Relaxed structures: Ge3SeTe2

In Ge3SeTe2, every Ge atom was replaced by Cd, Sn or Pb. Each began in the structure of Ge3SeTe2, and the atoms and the lattice relaxed within its symmetry.

Ge3SeTe2 (I4/mmm), unstable to distortion according to a learned potential, relaxed in PBEsol (VASP):
{"group": "I4/mmm", "cell": {"a": 4.105, "c": 17.358}, "sites": [["Ge", "2a", 0, 0, 0], ["Ge", "4e", 0, 0, 0.34], ["Se", "2b", 0, 0, 0.5], ["Te", "4e", 0, 0, 0.1681]]}

Ge3SeTe2 (I4/mmm), unstable to distortion according to a learned potential, relaxed in WC (GPAW):
{"group": "I4/mmm", "cell": {"a": 4.104, "c": 17.355}, "sites": [["Ge", "2a", 0, 0, 0], ["Ge", "4e", 0, 0, 0.3398], ["Se", "2b", 0, 0, 0.5], ["Te", "4e", 0, 0, 0.1681]]}

Ge3SeTe2 (I4/mmm), unstable to distortion according to a learned potential, relaxed in revTPSS (VASP):
{"group": "I4/mmm", "cell": {"a": 4.084, "c": 17.273}, "sites": [["Ge", "2a", 0, 0, 0], ["Ge", "4e", 0, 0, 0.3401], ["Se", "2b", 0, 0, 0.5], ["Te", "4e", 0, 0, 0.1686]]}

Cd3SeTe2 (I4/mmm), unstable to distortion according to a learned potential, relaxed in r2SCAN (VASP):
{"group": "I4/mmm", "cell": {"a": 4.214, "c": 18.039}, "sites": [["Cd", "2a", 0, 0, 0], ["Cd", "4e", 0, 0, 0.344], ["Se", "2b", 0, 0, 0.5], ["Te", "4e", 0, 0, 0.1646]]}

Cd3SeTe2 (I4/mmm), unstable to distortion according to a learned potential, relaxed in WC (GPAW):
{"group": "I4/mmm", "cell": {"a": 4.153, "c": 17.685}, "sites": [["Cd", "2a", 0, 0, 0], ["Cd", "4e", 0, 0, 0.342], ["Se", "2b", 0, 0, 0.5], ["Te", "4e", 0, 0, 0.1657]]}

Sn3SeTe2 (I4/mmm), unstable to distortion according to a learned potential, relaxed in r2SCAN (VASP):
{"group": "I4/mmm", "cell": {"a": 4.431, "c": 18.737}, "sites": [["Se", "2b", 0, 0, 0.5], ["Sn", "2a", 0, 0, 0], ["Sn", "4e", 0, 0, 0.3397], ["Te", "4e", 0, 0, 0.1682]]}

Sn3SeTe2 (I4/mmm), unstable to distortion according to a learned potential, relaxed in WC (GPAW):
{"group": "I4/mmm", "cell": {"a": 4.37, "c": 18.488}, "sites": [["Se", "2b", 0, 0, 0.5], ["Sn", "2a", 0, 0, 0], ["Sn", "4e", 0, 0, 0.3399], ["Te", "4e", 0, 0, 0.1689]]}

Pb3SeTe2 (I4/mmm), relaxed in r2SCAN (VASP):
{"group": "I4/mmm", "cell": {"a": 4.547, "c": 19.233}, "sites": [["Pb", "2a", 0, 0, 0], ["Pb", "4e", 0, 0, 0.3399], ["Se", "2b", 0, 0, 0.5], ["Te", "4e", 0, 0, 0.168]]}

Pb3SeTe2 (I4/mmm), relaxed in WC (GPAW):
{"group": "I4/mmm", "cell": {"a": 4.478, "c": 18.943}, "sites": [["Pb", "2a", 0, 0, 0], ["Pb", "4e", 0, 0, 0.3396], ["Se", "2b", 0, 0, 0.5], ["Te", "4e", 0, 0, 0.1686]]}

Pb3SeTe2 (I4/mmm), relaxed in revTPSS (VASP):
{"group": "I4/mmm", "cell": {"a": 4.528, "c": 19.157}, "sites": [["Pb", "2a", 0, 0, 0], ["Pb", "4e", 0, 0, 0.3399], ["Se", "2b", 0, 0, 0.5], ["Te", "4e", 0, 0, 0.1687]]}

Sn3SeTe2 (I4/mmm), held on the lattice of Ge3SeTe2, relaxed in r2SCAN (VASP):
{"group": "I4/mmm", "cell": {"a": 4.152, "c": 17.553}, "sites": [["Se", "2b", 0, 0, 0.5], ["Sn", "2a", 0, 0, 0], ["Sn", "4e", 0, 0, 0.3401], ["Te", "4e", 0, 0, 0.1697]]}

Sn3SeTe2 (I4/mmm), held on the lattice of Ge3SeTe2, relaxed in PBEsol (VASP):
{"group": "I4/mmm", "cell": {"a": 4.107, "c": 17.375}, "sites": [["Se", "2b", 0, 0, 0.5], ["Sn", "2a", 0, 0, 0], ["Sn", "4e", 0, 0, 0.3407], ["Te", "4e", 0, 0, 0.1704]]}

Sn3SeTe2 (I4/mmm), held on the lattice of Ge3SeTe2, relaxed in WC (GPAW):
{"group": "I4/mmm", "cell": {"a": 4.107, "c": 17.372}, "sites": [["Se", "2b", 0, 0, 0.5], ["Sn", "2a", 0, 0, 0], ["Sn", "4e", 0, 0, 0.3406], ["Te", "4e", 0, 0, 0.1703]]}
